Relaxed structures: Y8Sn5Bi

One point defect at a time was put into Y8Sn5Bi: Y vacancy (site 1 of 2); Bi-on-Y antisite (site 1 of 2); Sn vacancy (site 2 of 2). The perfect cell has 28 atoms. Its lattice was held, and the atoms relaxed.

A neutral Y vacancy (site 1 of 2) in Y8Sn5Bi (I-4), 28-atom cell, relaxed in r2SCAN:
27
Lattice="0 0 9.3039 0 9.315 0 -9.315 0 0" pbc="T T T"
Y -8.682 2.95 0.58
Y -0.664 6.356 0.556
Sn -2.36 3.583 1.032
Sn -6.99 5.845 1.116
Y -5.31 3.012 1.822
Y -4.014 6.327 1.81
Bi -4.733 0.002 2.404
Y -7.984 8.792 2.86
Sn -8.045 2.447 3.542
Sn -1.263 6.874 3.521
Y -1.699 3.69 3.987
Y -7.663 5.416 4.071
Sn -4.641 4.661 4.619
Y -5.298 1.69 5.217
Y -3.965 7.65 5.17
Sn -6.982 8.168 5.779
Sn -2.325 1.084 5.876
Y -8.653 1.635 6.47
Y -0.657 7.651 6.455
Bi -9.289 4.65 6.969
Y -2.983 3.956 7.394
Y -6.278 5.33 7.468
Sn -3.459 7.002 8.149
Sn -5.814 2.348 8.165
Y -6.275 8.679 8.796
Y -2.856 0.648 9.036
Sn -9.213 9.294 9.219

A neutral Y vacancy (site 1 of 2) in Y8Sn5Bi (I-4), 28-atom cell, relaxed in PBEsol:
27
Lattice="0 0 9.1817 0 9.1938 0 -9.1938 0 0" pbc="T T T"
Y -0.662 6.269 0.536
Y -8.554 2.928 0.555
Sn -2.328 3.537 1.011
Sn -6.902 5.778 1.102
Y -5.245 2.978 1.805
Y -3.966 6.243 1.799
Bi -4.644 0.009 2.395
Y -7.878 8.675 2.823
Sn -7.94 2.424 3.496
Sn -1.266 6.807 3.47
Y -1.676 3.648 3.943
Y -7.575 5.367 4.028
Sn -4.592 4.593 4.551
Y -5.235 1.656 5.148
Y -3.928 7.537 5.112
Sn -6.897 8.069 5.714
Sn -2.288 1.046 5.771
Y -8.532 1.608 6.39
Y -0.658 7.546 6.379
Bi -9.17 4.586 6.867
Y -2.95 3.892 7.273
Y -6.192 5.267 7.363
Sn -3.408 6.899 8.049
Sn -5.73 2.316 8.06
Y -6.172 8.56 8.697
Y -2.826 0.64 8.913
Sn -9.088 9.174 9.098

A neutral Bi-on-Y antisite (site 1 of 2) in Y8Sn5Bi (I-4), 28-atom cell, relaxed in r2SCAN:
28
Lattice="0 0 9.3039 0 9.315 0 -9.315 0 0" pbc="T T T"
Y -8.701 2.958 0.547
Y -0.676 6.332 0.492
Sn -2.384 3.638 1.001
Sn -7.007 5.838 1.097
Y -5.331 3.028 1.775
Y -4.049 6.332 1.77
Bi -4.685 0.018 2.387
Y -7.781 8.673 2.81
Bi -1.149 0.756 3.29
Sn -7.977 2.459 3.531
Sn -1.276 6.814 3.475
Y -1.806 3.774 3.981
Y -7.737 5.434 4.06
Sn -4.731 4.64 4.589
Y -5.363 1.676 5.205
Y -4.024 7.604 5.161
Sn -7.004 8.147 5.782
Sn -2.439 1.083 6.003
Y -8.685 1.609 6.445
Y -0.688 7.664 6.389
Bi -0.011 4.636 6.934
Y -3.027 3.984 7.384
Y -6.32 5.324 7.455
Sn -5.831 2.348 8.138
Sn -3.461 7.03 8.127
Y -6.247 8.68 8.75
Y -2.83 0.648 9.126
Sn -9.189 9.283 9.203

A neutral Bi-on-Y antisite (site 1 of 2) in Y8Sn5Bi (I-4), 28-atom cell, relaxed in PBEsol:
28
Lattice="0 0 9.1817 0 9.1938 0 -9.1938 0 0" pbc="T T T"
Y -8.57 2.92 0.527
Y -0.667 6.234 0.492
Sn -2.343 3.571 1.033
Sn -6.915 5.761 1.107
Y -5.28 2.999 1.768
Y -3.992 6.234 1.792
Bi -4.594 0.024 2.364
Y -7.655 8.546 2.764
Bi -1.239 0.781 2.936
Sn -1.245 6.817 3.441
Sn -7.893 2.4 3.487
Y -1.725 3.794 4.003
Y -7.61 5.351 4.044
Sn -4.657 4.571 4.557
Y -5.291 1.634 5.142
Y -3.973 7.51 5.114
Sn -6.927 8.046 5.722
Sn -2.362 1.076 5.832
Y -8.561 1.597 6.378
Y -0.692 7.549 6.36
Bi -0.01 4.579 6.855
Y -2.996 3.907 7.301
Y -6.225 5.251 7.374
Sn -5.755 2.301 8.044
Sn -3.419 6.909 8.049
Y -6.171 8.542 8.663
Y -2.854 0.652 8.903
Sn -9.092 9.157 9.082

A neutral Sn vacancy (site 2 of 2) in Y8Sn5Bi (I-4), 28-atom cell, relaxed in r2SCAN:
27
Lattice="0 0 9.3039 0 9.315 0 -9.315 0 0" pbc="T T T"
Y -8.659 2.964 0.532
Y -0.668 6.362 0.592
Sn -2.331 3.511 1.141
Sn -6.995 5.838 1.143
Y -5.312 3.017 1.842
Y -4.005 6.3 1.77
Bi -4.636 0.004 2.375
Y -7.703 8.662 2.844
Y -1.659 0.748 2.894
Sn -8.174 2.327 3.526
Sn -1.188 7.074 3.537
Y -1.635 4.115 4.07
Y -7.576 5.313 4.106
Sn -4.626 4.561 4.654
Y -4.023 7.497 5.147
Y -5.26 1.599 5.248
Sn -6.987 8.094 5.796
Y -8.687 1.546 6.437
Y -0.641 7.571 6.525
Bi -0.034 4.569 6.968
Y -3.082 4.118 7.513
Y -6.342 5.311 7.491
Sn -3.477 7.073 8.132
Sn -5.797 2.324 8.15
Y -2.927 0.753 8.667
Y -6.325 8.655 8.745
Sn -0.017 0.009 9.267

A neutral Sn vacancy (site 2 of 2) in Y8Sn5Bi (I-4), 28-atom cell, relaxed in PBEsol:
27
Lattice="0 0 9.1817 0 9.1938 0 -9.1938 0 0" pbc="T T T"
Y -8.535 2.934 0.516
Y -0.669 6.262 0.566
Sn -2.301 3.463 1.125
Sn -6.904 5.76 1.128
Y -5.258 2.982 1.826
Y -3.941 6.207 1.762
Bi -4.574 0.002 2.322
Y -1.63 0.749 2.848
Y -7.601 8.543 2.79
Sn -8.051 2.299 3.48
Sn -1.166 6.981 3.491
Y -1.598 4.046 4.029
Y -7.493 5.258 4.067
Sn -4.565 4.501 4.59
Y -3.96 7.416 5.061
Y -5.201 1.568 5.168
Sn -6.896 7.995 5.719
Y -8.562 1.521 6.362
Y -0.644 7.487 6.454
Bi -0.035 4.51 6.88
Y -3.055 4.047 7.402
Y -6.252 5.256 7.379
Sn -5.736 2.297 8.044
Sn -3.438 6.981 8.024
Y -2.9 0.75 8.575
Y -6.237 8.536 8.648
Sn -0.018 0.005 9.161
